Relaxed structures: Li3LaPSb

The amount of Mg in Li3LaPSb was varied, by putting it in place of one Li atom (next to 6 Li, 3 P and 3 Sb) in cells of 54, 24 and 12 atoms. In each cell the atoms and the lattice relaxed.

Mg substituting for Li (next to 6 Li, 3 P and 3 Sb) in Li3LaPSb (P3m1), 8.33% Mg, relaxed in PBE (VASP):
24
Lattice="-4.4251 -0.0003 -7.2196 4.4251 -0.0003 -7.2196 4.4251 -7.6586 -0.0004" pbc="T T T"
La 2.208 -3.829 -14.27
La 0 0 -14.298
Mg 4.425 -7.656 -10.861
Li 2.223 -3.826 -10.754
Li 4.425 -5.06 -9.906
Li 2.254 -1.3 -9.905
Sb 2.214 -6.378 -9.114
Sb 6.636 -6.378 -9.114
Sb 0 -2.555 -9.105
Sb 4.425 -2.558 -9.07
La 4.425 -7.654 -7.064
La 2.218 -3.829 -7.05
P 4.425 -5.11 -5.365
P 0 -5.154 -5.298
P -2.249 -1.255 -5.299
P 2.249 -1.255 -5.299
Li 2.271 -6.351 -4.755
Li 6.579 -6.351 -4.755
Li 4.425 -2.618 -4.754
Li 0 -2.552 -4.69
Li 2.202 -3.826 -3.534
Li 0 -0.008 -3.549
Li 4.425 -5.106 -2.782
Li 2.171 -1.299 -2.685

Mg substituting for Li (next to 6 Li, 3 P and 3 Sb) in Li3LaPSb (P3m1), 16.7% Mg, relaxed in PBE (VASP):
12
Lattice="4.4331 0 0 -2.2166 3.8392 0 0 0 14.4409" pbc="T T T"
La 0 0 0.108
P 0 2.559 1.985
Li 2.217 1.28 2.397
Mg 0 0 3.591
Li 0 2.559 4.627
Sb 2.217 1.28 5.321
La 0 0 7.422
P 0 2.559 9.116
Li 2.217 1.28 9.714
Li 0 0 10.875
Li 0 2.559 11.704
Sb 2.217 1.28 12.567
